Orthorhombic VTa3B4 from first principles

VTa3B4 was modelled from TiTa3B4 (Pmm2) by replacing Ti by V.

VASP relaxed the cell in r2SCAN, with PBE PAW potentials (B, V_sv, Ta_pv), a 520 eV cutoff, Gaussian smearing of 0.1 eV. That geometry also served for RPA@r2SCAN (VASP). A copy was also relaxed with the machine-learned potential MACE-MPA-0.

Computing times, on virtual CPUs of a shared AMD EPYC server
Method | k-points | One run
r2SCAN (VASP) | 12×12×5 | 2.8 min on 4 CPUs
RPA@r2SCAN (VASP) | n/a | 74 min on 16 CPUs
MACE-MPA-0 | n/a | under 1 s on 1 CPU
One run is the wall time to compute the 8-atom cell from scratch, at fixed geometry with those k-points, plus any analysis of its bands, orbitals and charges, which differs between methods. The RPA's time for a cell covers about twenty starts of its program, on the primitive cell and several k-meshes, which count as one run.

The RPA's numerical error is about 5 meV per atom in a crystal with a clear gap and 15 in one without, or at times three times that, so it doesn't resolve smaller differences. The density of states is a broadened average over interpolated bands, and can be 20% or more from the value at the Fermi level itself.

Property | r2SCAN | RPA@r2SCAN | MACE-MPA-0
Formation energy (eV/atom) | −0.852 | −0.838 | −0.806
Volume per atom (Å³) | 10.75 | n/a | 10.85
Bulk modulus (GPa) | n/a | n/a | 319
Density of states at E_F (states/eV per atom) | 0.23 | n/a | n/a

It has no band gap in r2SCAN, and the states at the Fermi level are mainly Ta d and V d.

At 0 K, MACE-MPA-0 finds no imaginary vibration in a supercell of 32 atoms.

The crystal is orthorhombic (Pmm2). Its primitive cell in POSCAR format:
VTa3B4
1.0
0 0 -3.1087
0 3.2349 0
8.5504 0 0
B V Ta
4 1 3
Direct
0 0 0.7099
0 0.5 0.1958
0.5 0 0.5895
0.5 0.5 0.0787
0 0 0.0015
0 0.5 0.5
0.5 0 0.2853
0.5 0.5 0.799